Relaxed structures: CuO

The amount of Ag in CuO was varied, by putting it in place of one Cu atom in cells of 32, 16 and 8 atoms. In each cell the atoms and the lattice relaxed.

Ag substituting for Cu in CuO (P42/mmc), 6.25% Ag, relaxed in PBE (VASP):
{"group": "Fmmm", "cell": {"a": 10.34, "b": 11.767, "c": 12.064}, "sites": [["Ag", "4b", 0, 0, 0.5], ["Cu", "4a", 0, 0, 0], ["Cu", "8c", 0, 0.25, 0.25], ["Cu", "8h", 0, 0.2494, 0.5], ["Cu", "8i", 0, 0, 0.2416], ["Cu", "32p", 0.2488, 0.1259, 0.1288], ["O", "16n", 0.125, 0, 0.1202], ["O", "16n", 0.1308, 0, 0.3563], ["O", "32p", 0.1241, 0.2492, 0.3747]]}

Ag substituting for Cu in CuO (P42/mmc), 12.5% Ag, relaxed in PBE (VASP):
{"group": "Immm", "cell": {"a": 5.865, "b": 6.148, "c": 10.387}, "sites": [["Ag", "2d", 0, 0.5, 0], ["Cu", "2a", 0, 0, 0], ["Cu", "2b", 0, 0.5, 0.5], ["Cu", "2c", 0, 0, 0.5], ["Cu", "8k", 0.25, 0.25, 0.25], ["O", "8l", 0, 0.2241, 0.131], ["O", "8l", 0, 0.2526, 0.3771]]}

Ag substituting for Cu in CuO (P42/mmc), 25% Ag, relaxed in PBE (VASP):
{"group": "Fmmm", "cell": {"a": 5.845, "b": 6.408, "c": 10.399}, "sites": [["Ag", "4b", 0, 0, 0.5], ["Cu", "4a", 0, 0, 0], ["Cu", "8f", 0.25, 0.25, 0.25], ["O", "16m", 0, 0.2248, 0.1284]]}
